Relaxed structures: RuCuAl4

Biaxial strain was applied to RuCuAl4 in the (100) plane. Positive strain is tensile. Indices refer to the conventional cell of the ordered crystal (Cmmm). On the tetragonal axes of the simpler crystal in which Cu and Ru aren't told apart, (100) is of the type {110}. The atoms and the rest of the lattice relaxed, so that the only stress is the imposed one.

RuCuAl4 (Cmmm), unstable to distortion according to a learned potential, relaxed in LDA (VASP):
{"group": "Cmmm", "cell": {"a": 4.401, "b": 8.318, "c": 4.463}, "sites": [["Al", "4i", 0, 0.3462, 0], ["Al", "4j", 0, 0.1618, 0.5], ["Cu", "2a", 0, 0, 0], ["Ru", "2c", 0, 0.5, 0.5]]}

RuCuAl4 (Cmmm), -1% biaxial strain in the (100) plane, relaxed in LDA (VASP):
{"group": "Cmmm", "cell": {"a": 4.442, "b": 8.235, "c": 4.419}, "sites": [["Al", "4i", 0, 0.3455, 0], ["Al", "4j", 0, 0.1621, 0.5], ["Cu", "2a", 0, 0, 0], ["Ru", "2c", 0, 0.5, 0.5]]}

RuCuAl4 (Cmmm), +1% biaxial strain in the (100) plane, relaxed in LDA (VASP):
{"group": "Cmmm", "cell": {"a": 4.362, "b": 8.401, "c": 4.508}, "sites": [["Al", "4i", 0, 0.3468, 0], ["Al", "4j", 0, 0.1614, 0.5], ["Cu", "2a", 0, 0, 0], ["Ru", "2c", 0, 0.5, 0.5]]}

RuCuAl4 (Cmmm), +2% biaxial strain in the (100) plane, relaxed in LDA (VASP):
{"group": "Cmmm", "cell": {"a": 4.325, "b": 8.484, "c": 4.552}, "sites": [["Al", "4i", 0, 0.3473, 0], ["Al", "4j", 0, 0.161, 0.5], ["Cu", "2a", 0, 0, 0], ["Ru", "2c", 0, 0.5, 0.5]]}

RuCuAl4 (Cmmm), +2% biaxial strain in the (100) plane, other dimensions held, relaxed in LDA (VASP):
{"group": "Cmmm", "cell": {"a": 4.4, "b": 8.484, "c": 4.552}, "sites": [["Al", "4i", 0, 0.3475, 0], ["Al", "4j", 0, 0.1611, 0.5], ["Cu", "2a", 0, 0, 0], ["Ru", "2c", 0, 0.5, 0.5]]}
